Computed properties of Cd6S3Se2Te (P-4m2)

This crystal was derived from Zn6S3Se2Te (P-4m2; itself made from Zn2SSe by substitution) by replacing Zn by Cd.

Method
Structure relaxed by r2SCAN in our DFT code. Also run on that structure: the hybrid HSE06 (VASP).

Computing times, on virtual CPUs of a shared AMD EPYC server
Method | k-points | One run
r2SCAN (our DFT code) | 6×6×2 | 2.3 min on 1 CPU
B1WC (VASP) | 4×4×1 | not given
HSE06 (VASP) | 4×4×1 | not given
One run is the wall time to compute the 12-atom cell from scratch, at fixed geometry with those k-points, plus any analysis of its bands, orbitals and charges, which differs between methods.

Spin-orbit coupling is left out of the properties listed below, though the crystal holds Te. The formation energy's elemental references include the S8 molecule. For the thermal conductivity, force constants were fitted to randomly displaced supercells, with k-meshes of their own, for the phonons' Boltzmann equation with three-phonon, four-phonon and isotope scattering. The crystal is perfect, ordered and at its 0 K volume, and conduction and scattering by electrons are left out. With r2SCAN or PBEsol, half of about 90 measured crystals came within a fifth and nine in ten within a factor of 2, not counting the softest and most anharmonic, for which no value is given. A random alloy can conduct several times less than an ordered one, and tens of times less if its masses differ widely. A learned potential lacks long-range dipole forces, and is typically 10 to 25% from DFT.

Structure
The crystal is tetragonal (P-4m2). Its primitive cell in extended XYZ format, in Å:
12
Lattice="4.3082 0 0 0 4.3082 0 0 0 18.1217" pbc="T T T"
S 2.154 2.154 0
S 2.154 2.154 5.875
S 2.154 2.154 12.247
Cd 2.154 0 4.477
Cd 0 2.154 1.395
Cd 2.154 0 10.839
Cd 0 2.154 7.283
Cd 2.154 0 16.726
Cd 0 2.154 13.645
Se 0 0 2.936
Se 0 0 15.186
Te 0 0 9.061

Properties
Property | r2SCAN | HSE06
Band gap (eV) | 0.91 | 1.34
Formation energy (eV/atom) | −0.742 | n/a
Volume per atom (Å³) | 28.03 | n/a
Mean lattice thermal conductivity at 300 K (W/(m K)) | 5.08 | n/a

In r2SCAN the valence edge is mainly Te p; the conduction edge is mainly Cd s. Local-orbital LDA in the program CP2K disagrees on the band gap, giving 0.33 eV. BEEF-vdW typically makes a semiconductor's gap 0.9 eV too narrow. BEEF-vdW in the program VASP disagrees on the band gap, giving 0.42 eV.

Stability
At 0 K, r2SCAN finds no imaginary vibration at the zone centre.